Relaxed structures: Hf4Ru5Sn

Films of Hf4Ru5Sn were cut with (110) or (101) faces. Each has the bulk's composition, and bare surfaces. Indices refer to the conventional cell of the ordered crystal (P4/mmm). On the cubic axes of the simpler crystal in which Sn and Hf aren't told apart, (110) is of the type {110} and (101) is of the type {510}. The in-plane lattice was held at the bulk's, and all atoms relaxed.

Hf4Ru5Sn (P4/mmm), relaxed in PBEsol:
{"group": "P4/mmm", "cell": {"a": 3.215, "c": 15.915}, "sites": [["Hf", "2g", 0, 0, 0.1004], ["Hf", "2g", 0, 0, 0.3021], ["Ru", "1c", 0.5, 0.5, 0], ["Ru", "2h", 0.5, 0.5, 0.2011], ["Ru", "2h", 0.5, 0.5, 0.401], ["Sn", "1b", 0, 0, 0.5]]}

The (110) surface of Hf4Ru5Sn (P4/mmm), 9.1 Å film, relaxed in r2SCAN:
40
Lattice="16.0156 0 0 0 4.5732 0 0 0 19.8196" pbc="T T F"
Sn 8.008 2.287 6.14
Hf 1.642 2.287 6.509
Hf 4.94 2.287 6.479
Hf 11.075 2.287 6.479
Hf 14.373 2.287 6.509
Ru 0 0 6.647
Ru 3.241 0 6.635
Ru 12.775 0 6.635
Ru 6.503 0 6.653
Ru 9.512 0 6.653
Hf 4.868 0 8.748
Hf 11.148 0 8.748
Hf 1.626 0 8.754
Sn 8.008 0 8.802
Hf 14.389 0 8.754
Ru 0 2.287 8.763
Ru 3.224 2.287 8.755
Ru 6.416 2.287 8.755
Ru 9.599 2.287 8.755
Ru 12.791 2.287 8.755
Sn 8.008 2.287 11.017
Ru 0 0 11.057
Ru 3.224 0 11.065
Ru 6.416 0 11.064
Ru 9.599 0 11.064
Ru 12.791 0 11.065
Hf 1.626 2.287 11.065
Hf 4.868 2.287 11.072
Hf 11.148 2.287 11.072
Hf 14.389 2.287 11.065
Ru 0 2.287 13.173
Ru 3.241 2.287 13.184
Ru 6.503 2.287 13.167
Ru 9.512 2.287 13.167
Ru 12.775 2.287 13.184
Hf 1.642 0 13.31
Hf 4.94 0 13.341
Hf 11.075 0 13.341
Hf 14.373 0 13.31
Sn 8.008 0 13.679

The (110) surface of Hf4Ru5Sn (P4/mmm), 9.1 Å film, relaxed in PBEsol:
40
Lattice="15.9146 0 0 0 4.5463 0 0 0 19.8196" pbc="T T F"
Sn 7.957 2.273 6.172
Hf 1.629 2.273 6.526
Hf 4.895 2.273 6.493
Hf 11.019 2.273 6.493
Hf 14.285 2.273 6.526
Ru 0 0 6.668
Ru 3.219 0 6.659
Ru 6.457 0 6.667
Ru 9.457 0 6.667
Ru 12.695 0 6.659
Hf 1.615 0 8.763
Hf 4.833 0 8.756
Sn 7.957 0 8.81
Hf 11.082 0 8.756
Hf 14.3 0 8.763
Ru 0 2.273 8.769
Ru 3.205 2.273 8.76
Ru 6.376 2.273 8.753
Ru 9.538 2.273 8.753
Ru 12.71 2.273 8.76
Sn 7.957 2.273 11.01
Ru 0 0 11.051
Ru 3.205 0 11.06
Ru 6.376 0 11.066
Ru 9.538 0 11.066
Ru 12.71 0 11.06
Hf 1.615 2.273 11.057
Hf 4.833 2.273 11.064
Hf 11.082 2.273 11.064
Hf 14.3 2.273 11.057
Ru 0 2.273 13.151
Ru 3.219 2.273 13.161
Ru 6.457 2.273 13.153
Ru 9.457 2.273 13.153
Ru 12.695 2.273 13.161
Hf 1.629 0 13.294
Hf 4.895 0 13.327
Hf 11.019 0 13.327
Hf 14.285 0 13.294
Sn 7.957 0 13.647

The (101) surface of Hf4Ru5Sn (P4/mmm), 9.5 Å film, relaxed in r2SCAN:
30
Lattice="16.3388 0 0 0 3.2338 0 0 0 21.8293" pbc="T T F"
Hf 1.38 0 6.623
Ru 9.747 1.617 6.658
Hf 4.692 0 7.3
Ru 12.901 1.617 7.351
Sn 7.845 0 7.549
Ru 16.161 1.617 7.795
Hf 10.979 0 8.26
Ru 2.857 1.617 8.363
Hf 14.138 0 8.902
Ru 5.938 1.617 8.94
Ru 9.003 1.617 9.634
Hf 0.92 0 9.742
Ru 12.208 1.617 10.29
Hf 4.115 0 10.408
Sn 7.209 0 10.915
Ru 15.378 1.617 10.915
Hf 10.302 0 11.422
Ru 2.209 1.617 11.539
Hf 13.497 0 12.087
Ru 5.414 1.617 12.195
Hf 0.28 0 12.927
Ru 8.479 1.617 12.889
Ru 11.56 1.617 13.466
Hf 3.438 0 13.569
Ru 14.595 1.617 14.034
Sn 6.572 0 14.28
Hf 9.725 0 14.529
Ru 1.516 1.617 14.478
Hf 13.037 0 15.207
Ru 4.67 1.617 15.171

The (101) surface of Hf4Ru5Sn (P4/mmm), 9.5 Å film, relaxed in PBEsol:
30
Lattice="16.236 0 0 0 3.2147 0 0 0 21.8293" pbc="T T F"
Hf 1.389 0 6.649
Ru 9.706 1.607 6.683
Hf 4.664 0 7.315
Ru 12.816 1.607 7.383
Sn 7.793 0 7.538
Ru 16.063 1.607 7.812
Hf 10.911 0 8.286
Ru 2.841 1.607 8.386
Hf 14.056 0 8.918
Ru 5.909 1.607 8.951
Ru 8.943 1.607 9.632
Hf 0.919 0 9.749
Ru 12.133 1.607 10.295
Hf 4.095 0 10.413
Sn 7.163 0 10.915
Ru 15.281 1.607 10.915
Hf 10.232 0 11.417
Ru 2.193 1.607 11.535
Hf 13.407 0 12.08
Ru 5.384 1.607 12.198
Hf 0.27 0 12.911
Ru 8.418 1.607 12.879
Ru 11.486 1.607 13.443
Hf 3.415 0 13.543
Ru 14.499 1.607 14.017
Sn 6.534 0 14.291
Ru 1.51 1.607 14.447
Hf 9.662 0 14.514
Ru 4.62 1.607 15.146
Hf 12.937 0 15.18
